Mg3SSeTe (Imm2)

Mg3SSeTe was built from Cd3SSeTe (Imm2; itself made from CdTe by substitution) by replacing Cd by Mg.

PBE: plane-wave DFT (Quantum ESPRESSO), gave the structure
PET-OMat-S: machine-learned potential, relaxed for itself
r2SCAN: meta-GGA DFT (VASP), at the PBE geometry
PBEsol: plane-wave DFT (VASP), relaxed for itself

Computing times, on virtual CPUs of a shared server
Method | k-points | One run
PBE (Quantum ESPRESSO) | 6×6×6 | 2.2 min on 2 CPUs
PBEsol (VASP) | 6×6×6 | not given
r2SCAN (VASP) | 6×6×6 | not given
PET-OMat-S | n/a | under 1 s on 1 CPU
One run is the wall time to compute the 6-atom cell from scratch, at fixed geometry with those k-points, plus any analysis of its bands, orbitals and charges, which differs between methods.

Spin-orbit coupling is left out of the properties listed below, though the crystal holds Te. The formation energy's elemental references include the S8 molecule.

{"space_group": "Imm2 (No. 44)", "abc_angstrom": [4.307, 4.31, 17.976], "angles": [90, 90, 90], "sites": [["S", "2b", 0.5, 0, 0.0779], ["Se", "2b", 0.5, 0, 0.4255], ["Mg", "2a", 0, 0, 0.0064], ["Mg", "2a", 0, 0, 0.6501], ["Mg", "2a", 0, 0, 0.3435], ["Te", "2b", 0, 0.5, 0.2468]]}

Property | Method and value
Band gap (eV) | PBE gives 1.88, r2SCAN gives 2.46, PBEsol gives 1.86
Formation energy (eV/atom) | PBE gives −1.155, PET-OMat-S gives −1.153
Volume per atom (Å³) | PBE gives 27.81, PET-OMat-S gives 27.86, PBEsol gives 27.01
Bulk modulus (GPa) | PET-OMat-S gives 44
Harmonic-mean electron mass (m_e) | PBE gives 0.216

In PBE the gap is indirect; the valence edge is mainly Te p.

At 0 K, PET-OMat-S finds no imaginary vibration in a supercell of 24 atoms.